Relaxed structures: CuSn2As3

In CuSn2As3, one As atom in 18 (site 2 of 3) was replaced by Si or S. All runs used one cell of 36 atoms, in which the atoms and the lattice relaxed.

Si substituting for As (site 2 of 3) in CuSn2As3 (Cc), 1 in 18, relaxed in r2SCAN:
36
Lattice="-1.1594 -6.2189 -6.7759 -1.1634 6.239 -6.7936 9.6697 0.0066 -6.7672" pbc="T T T"
As 7.191 0.851 -17.981
Cu 6.118 -0.987 -16.952
As 5.94 -0.834 -14.602
As 2.632 1.073 -14.412
As 5.961 2.972 -14.403
Sn 1.165 -1.007 -13.662
Sn 8.376 -1.012 -13.658
Sn 4.883 -3.035 -13.649
Cu 4.876 1.019 -13.574
Cu 8.501 -5.2 -13.542
As 4.702 0.884 -11.22
As 4.74 -2.949 -10.996
As 1.413 -1.005 -11.015
As 8.647 -1.023 -11.005
As 8.348 3.275 -11
Si 1.086 3.371 -10.983
As 5.033 5.178 -11.011
Sn 3.539 -5.213 -10.263
Sn 0.062 -3.165 -10.277
Sn 7.282 -3.186 -10.264
Sn 7.124 1.026 -10.271
Sn -0.031 1.125 -10.311
Sn 3.567 3.067 -10.298
Cu 3.664 -0.983 -10.199
As 3.481 -0.866 -7.844
As -0.117 5.392 -7.829
As -0.083 -3.267 -7.632
As 0.198 1.035 -7.648
As 7.42 1.034 -7.62
As 3.52 2.956 -7.634
Sn 5.903 -1.016 -6.866
Sn -1.17 3.182 -6.887
Sn 2.428 -3.027 -6.777
Cu 2.445 0.999 -6.799
As 2.265 0.839 -4.447
Cu 1.221 -1.01 -3.394

Si substituting for As (site 2 of 3) in CuSn2As3 (Cc), 1 in 18, relaxed in PBEsol:
36
Lattice="-1.1539 -6.1996 -6.7502 -1.1569 6.2131 -6.762 9.6314 0.0041 -6.7406" pbc="T T T"
As 7.156 0.82 -17.911
Cu 6.1 -1.001 -16.878
As 5.907 -0.819 -14.552
As 2.642 1.065 -14.346
As 5.93 2.945 -14.338
Sn 4.867 -3.031 -13.6
Sn 1.162 -1.008 -13.607
Sn 8.343 -1.013 -13.607
Cu 8.469 -5.179 -13.48
Cu 4.863 1.012 -13.514
As 4.67 0.861 -11.182
As 4.716 -2.935 -10.951
As 1.428 -1.004 -10.964
As 8.632 -1.027 -10.957
As 8.309 3.265 -10.953
As 5.033 5.15 -10.956
Si 1.071 3.371 -10.933
Sn -0.028 1.116 -10.272
Sn 3.55 3.052 -10.258
Sn 3.525 -5.203 -10.225
Sn 0.065 -3.159 -10.24
Sn 7.255 -3.182 -10.226
Cu 3.655 -0.992 -10.155
Sn 7.094 1.012 -10.231
As 3.456 -0.849 -7.822
As -0.128 5.39 -7.795
As -0.088 -3.271 -7.599
As 0.221 1.027 -7.614
As 7.411 1.027 -7.586
As 3.499 2.931 -7.6
Sn -1.162 3.165 -6.862
Sn 2.419 -3.019 -6.753
Sn 5.877 -1.012 -6.838
Cu 2.442 0.996 -6.767
As 2.246 0.817 -4.438
Cu 1.211 -0.995 -3.365

S substituting for As (site 2 of 3) in CuSn2As3 (Cc), 1 in 18, relaxed in r2SCAN:
36
Lattice="-1.189 -6.2301 -6.8197 -1.165 6.2416 -6.8343 9.6473 0.0266 -6.7835" pbc="T T T"
As 7.062 0.888 -18.129
Cu 6.081 -0.969 -17.018
As 5.886 -0.809 -14.666
As 2.614 1.073 -14.468
As 5.926 2.982 -14.467
Sn 4.838 -3.016 -13.719
Sn 1.087 -0.982 -13.729
Sn 8.311 -0.988 -13.702
Sn 8.46 3.224 -13.701
Cu 4.848 1.043 -13.604
As 4.67 0.88 -11.253
As 4.68 -2.912 -11.061
As 1.372 -1.015 -11.074
As 8.642 -1.031 -11.056
S 1.161 3.175 -11.123
As 5.038 5.276 -11.083
As 8.323 3.296 -11.042
Sn 3.484 -5.16 -10.299
Sn 0.02 -3.2 -10.316
Sn 7.213 -3.147 -10.297
Sn -0.186 1.012 -10.309
Sn 7.122 1.04 -10.308
Sn 3.682 3.122 -10.298
Cu 3.607 -0.968 -10.201
As -0.12 5.357 -7.947
As 3.479 -0.786 -7.848
As -0.133 -3.27 -7.653
As 0.181 1.046 -7.669
As 7.408 1.07 -7.662
As 3.48 3 -7.648
Cu -1.182 -5.258 -6.866
Sn 2.409 -2.994 -6.94
Sn 5.914 -0.991 -6.904
Cu 2.417 1.051 -6.799
As 2.256 0.818 -4.452
Cu 1.282 -1.138 -3.468

S substituting for As (site 2 of 3) in CuSn2As3 (Cc), 1 in 18, relaxed in PBEsol:
36
Lattice="-1.1753 -6.2087 -6.7939 -1.1595 6.2101 -6.7978 9.6069 0.0144 -6.7592" pbc="T T T"
As 7.022 0.849 -18.066
Cu 6.073 -0.989 -16.937
As 5.853 -0.798 -14.612
As 2.631 1.058 -14.4
As 5.896 2.944 -14.408
Sn 4.823 -3.016 -13.67
Sn 1.088 -0.983 -13.672
Sn 8.28 -0.993 -13.646
Sn 8.426 3.198 -13.648
Cu 4.837 1.029 -13.533
As 4.643 0.841 -11.208
S 1.154 3.154 -11.069
As 4.653 -2.897 -11.018
As 1.39 -1.022 -11.021
As 8.638 -1.038 -11.005
As 8.283 3.281 -10.994
As 5.041 5.244 -11.027
Sn 3.474 -5.153 -10.261
Sn 0.03 -3.199 -10.272
Sn 7.187 -3.143 -10.268
Sn -0.186 0.993 -10.264
Sn 7.097 1.02 -10.266
Sn 3.672 3.096 -10.258
Cu 3.596 -0.984 -10.144
As -0.13 5.348 -7.933
As 3.453 -0.763 -7.817
As -0.137 -3.27 -7.615
As 0.202 1.041 -7.63
As 7.397 1.059 -7.625
As 3.454 2.971 -7.614
Sn 2.405 -2.987 -6.916
Sn 5.892 -0.994 -6.88
Cu -1.161 -5.245 -6.839
Cu 2.407 1.047 -6.752
As 2.229 0.784 -4.431
Cu 1.301 -1.182 -3.462
